YReFe4 (F-43m)

YReFe4 was built from YMnNi4 (F-43m) by replacing Mn by Re, then replacing Ni by Fe.

How was it computed?
We optimised the atoms and lattice with plane-wave r2SCAN in VASP, keeping the symmetry. For comparison we relaxed it with PBEsol (VASP) and the machine-learned potential MACE-MPA-0.

Computing times, on virtual CPUs of a shared AMD EPYC server
Method | k-points | One run
r2SCAN (VASP) | 10×10×10 | not given
PBEsol (VASP) | 10×10×10 | not given
MACE-MPA-0 | n/a | under 1 s on 1 CPU
PBEsol+DMFT (w2dynamics) | 14×14×14 | 10 min on 6 CPUs
One run is the wall time to compute the 6-atom cell from scratch, at fixed geometry with those k-points, plus any analysis of its bands, orbitals and charges, which differs between methods. DMFT's k-points and times are for primitive cells, which can have fewer atoms, and one run covers its bands and all the iterations of its loop.

r2SCAN tends to overstate a metal's moments. The density of states is a broadened average over interpolated bands, and can be 20% or more from the value at the Fermi level itself. Bulk YReFe4 was computed with parallel spins. At its relaxed geometry under PBEsol, one antiparallel start ends about 45 meV per magnetic atom higher, and no other order was tried. That test may not hold for r2SCAN, which finds much larger moments.

Where are the atoms?
The crystal is cubic (F-43m). Its primitive cell in fractional coordinates:
a, b, c = 4.97, 4.97, 4.97 Å; α, β, γ = 60°, 60°, 60°
Re 0.75 0.75 0.75
Fe 0.3756 0.8731 0.3756
Fe 0.3756 0.3756 0.8731
Fe 0.3756 0.3756 0.3756
Fe 0.8731 0.3756 0.3756
Y 0 0 0

What is known of its stability?
At 0 K, MACE-MPA-0 finds a vibration that is very soft or unstable. In r2SCAN it is unstable against its elements.

What does the calculation predict?
Formation energy (eV/atom): r2SCAN gives 0.196, PBEsol gives 0.135, MACE-MPA-0 gives 0.144
Spin moment per atom (μB): r2SCAN gives 1.71, PBEsol gives 1.23
Volume per atom (Å³): r2SCAN gives 14.47, PBEsol gives 13.38, MACE-MPA-0 gives 14.21
Density of states at E_F (states/eV per atom): r2SCAN gives 0.72, PBEsol gives 1.43

It has no band gap in r2SCAN, and the states at the Fermi level are mainly Fe d and Re d. Dynamical mean-field theory (PBEsol+DMFT in w2dynamics; U = 6.6 eV and J = 0.82 eV on Fe d) describes the paramagnet at 600 K. Such results depend on U and J. The paramagnet is a metal whose quasiparticles are damped, so its mass enhancement is rough. It has a mass enhancement of 3.0 and unscreened d moments of up to 1.5 μB.